Relaxed structures: VSn2S6

In VSn2S6, every V atom was replaced by Nb or Ta. Each began in the structure of VSn2S6, and the atoms and the lattice relaxed within its symmetry.

VSn2S6 (C2/m), spin-polarized, relaxed in r2SCAN+D3(BJ):
{"group": "C2/m", "cell": {"a": 13.134, "b": 3.54, "c": 8.616, "beta": 104.96}, "sites": [["S", "4i", 0.0248, 0, 0.7865], ["S", "4i", 0.1299, 0.5, 0.5209], ["S", "4i", 0.1905, 0.5, 0.1364], ["Sn", "4i", 0.1672, 0.5, 0.8271], ["V", "2c", 0, 0, 0.5]]}

VSn2S6 (C2/m), spin-polarized, relaxed in rVV10:
{"group": "C2/m", "cell": {"a": 12.947, "b": 3.616, "c": 8.647, "beta": 102.58}, "sites": [["S", "4i", 0.0214, 0, 0.7835], ["S", "4i", 0.1315, 0.5, 0.5163], ["S", "4i", 0.1846, 0.5, 0.1374], ["Sn", "4i", 0.1696, 0.5, 0.8243], ["V", "2c", 0, 0, 0.5]]}

VSn2S6 (C2/m), spin-polarized, relaxed in HSE06+D3(BJ):
{"group": "C2/m", "cell": {"a": 12.771, "b": 3.508, "c": 8.439, "beta": 103.95}, "sites": [["S", "4i", 0.0223, 0, 0.7897], ["S", "4i", 0.1317, 0.5, 0.5183], ["S", "4i", 0.1891, 0.5, 0.1394], ["Sn", "4i", 0.1663, 0.5, 0.8283], ["V", "2c", 0, 0, 0.5]]}

NbSn2S6 (C2/m), relaxed in rVV10:
{"group": "C2/m", "cell": {"a": 13.245, "b": 3.629, "c": 8.755, "beta": 101.43}, "sites": [["Nb", "2c", 0, 0, 0.5], ["S", "4i", 0.0234, 0, 0.7892], ["S", "4i", 0.1352, 0.5, 0.5183], ["S", "4i", 0.1867, 0.5, 0.139], ["Sn", "4i", 0.1712, 0.5, 0.8302]]}

NbSn2S6 (C2/m), relaxed in HSE06+D3(BJ):
{"group": "C2/m", "cell": {"a": 12.961, "b": 3.505, "c": 8.469, "beta": 101.79}, "sites": [["Nb", "2c", 0, 0, 0.5], ["S", "4i", 0.0247, 0, 0.794], ["S", "4i", 0.1377, 0.5, 0.5198], ["S", "4i", 0.1878, 0.5, 0.1397], ["Sn", "4i", 0.1707, 0.5, 0.8304]]}

TaSn2S6 (C2/m), relaxed in rVV10:
{"group": "C2/m", "cell": {"a": 13.309, "b": 3.626, "c": 8.772, "beta": 101.61}, "sites": [["S", "4i", 0.0233, 0, 0.7873], ["S", "4i", 0.1334, 0.5, 0.5173], ["S", "4i", 0.1869, 0.5, 0.1391], ["Sn", "4i", 0.1713, 0.5, 0.8313], ["Ta", "2c", 0, 0, 0.5]]}

TaSn2S6 (C2/m), relaxed in HSE06+D3(BJ):
{"group": "C2/m", "cell": {"a": 13.005, "b": 3.505, "c": 8.481, "beta": 101.83}, "sites": [["S", "4i", 0.0245, 0, 0.7929], ["S", "4i", 0.1363, 0.5, 0.5192], ["S", "4i", 0.1881, 0.5, 0.1399], ["Sn", "4i", 0.1706, 0.5, 0.8316], ["Ta", "2c", 0, 0, 0.5]]}

NbSn2S6 (C2/m), held on the lattice of VSn2S6, relaxed in r2SCAN+D3(BJ):
{"group": "C2/m", "cell": {"a": 13.138, "b": 3.539, "c": 8.614, "beta": 104.96}, "sites": [["Nb", "2c", 0, 0, 0.5], ["S", "4i", 0.0252, 0, 0.7916], ["S", "4i", 0.1374, 0.5, 0.5241], ["S", "4i", 0.188, 0.5, 0.1358], ["Sn", "4i", 0.1707, 0.5, 0.8308]]}

NbSn2S6 (C2/m), held on the lattice of VSn2S6, relaxed in rVV10:
{"group": "C2/m", "cell": {"a": 12.946, "b": 3.616, "c": 8.648, "beta": 102.58}, "sites": [["Nb", "2c", 0, 0, 0.5], ["S", "4i", 0.0216, 0, 0.7909], ["S", "4i", 0.1385, 0.5, 0.5183], ["S", "4i", 0.1832, 0.5, 0.1381], ["Sn", "4i", 0.1719, 0.5, 0.8293]]}

NbSn2S6 (C2/m), held on the lattice of VSn2S6, relaxed in HSE06+D3(BJ):
{"group": "C2/m", "cell": {"a": 12.77, "b": 3.508, "c": 8.439, "beta": 103.94}, "sites": [["Nb", "2c", 0, 0, 0.5], ["S", "4i", 0.0232, 0, 0.7935], ["S", "4i", 0.14, 0.5, 0.5209], ["S", "4i", 0.1851, 0.5, 0.1371], ["Sn", "4i", 0.1713, 0.5, 0.8295]]}
